Relaxed structures: TiAl3

In TiAl3, every Al atom was replaced by Ga or Ag. Each began in the structure of TiAl3, and the atoms and the lattice relaxed within its symmetry.

TiAl3 (P4/mmm), relaxed in r2SCAN (our DFT code):
{"group": "P4/mmm", "cell": {"a": 2.78, "c": 8.356}, "sites": [["Al", "1a", 0, 0, 0], ["Al", "2h", 0.5, 0.5, 0.256], ["Ti", "1b", 0, 0, 0.5]]}

TiGa3 (P4/mmm), unstable to distortion according to a learned potential, relaxed in r2SCAN (our DFT code):
{"group": "P4/mmm", "cell": {"a": 2.788, "c": 8.572}, "sites": [["Ga", "1a", 0, 0, 0], ["Ga", "2h", 0.5, 0.5, 0.2709], ["Ti", "1b", 0, 0, 0.5]]}

TiGa3 (P4/mmm), unstable to distortion according to a learned potential, relaxed in PBEsol (our DFT code):
{"group": "P4/mmm", "cell": {"a": 2.775, "c": 8.511}, "sites": [["Ga", "1a", 0, 0, 0], ["Ga", "2h", 0.5, 0.5, 0.2706], ["Ti", "1b", 0, 0, 0.5]]}

TiGa3 (P4/mmm), unstable to distortion according to a learned potential, relaxed in PBE (VASP):
{"group": "P4/mmm", "cell": {"a": 2.831, "c": 8.653}, "sites": [["Ga", "1a", 0, 0, 0], ["Ga", "2h", 0.5, 0.5, 0.2731], ["Ti", "1b", 0, 0, 0.5]]}

TiAg3 (P4/mmm), relaxed in PBEsol (our DFT code):
{"group": "P4/mmm", "cell": {"a": 2.82, "c": 8.301}, "sites": [["Ag", "1a", 0, 0, 0], ["Ag", "2h", 0.5, 0.5, 0.2521], ["Ti", "1b", 0, 0, 0.5]]}

TiAg3 (P4/mmm), relaxed in PBE (VASP):
{"group": "P4/mmm", "cell": {"a": 2.877, "c": 8.467}, "sites": [["Ag", "1a", 0, 0, 0], ["Ag", "2h", 0.5, 0.5, 0.254], ["Ti", "1b", 0, 0, 0.5]]}

TiGa3 (P4/mmm), held on the lattice of TiAl3, relaxed in r2SCAN (our DFT code):
{"group": "P4/mmm", "cell": {"a": 2.78, "c": 8.357}, "sites": [["Ga", "1a", 0, 0, 0], ["Ga", "2h", 0.5, 0.5, 0.2684], ["Ti", "1b", 0, 0, 0.5]]}

TiGa3 (P4/mmm), held on the lattice of TiAl3, relaxed in PBEsol (our DFT code):
{"group": "P4/mmm", "cell": {"a": 2.772, "c": 8.387}, "sites": [["Ga", "1a", 0, 0, 0], ["Ga", "2h", 0.5, 0.5, 0.2694], ["Ti", "1b", 0, 0, 0.5]]}

TiGa3 (P4/mmm), held on the lattice of TiAl3, relaxed in PBE (VASP):
{"group": "P4/mmm", "cell": {"a": 2.794, "c": 8.452}, "sites": [["Ga", "1a", 0, 0, 0], ["Ga", "2h", 0.5, 0.5, 0.2693], ["Ti", "1b", 0, 0, 0.5]]}
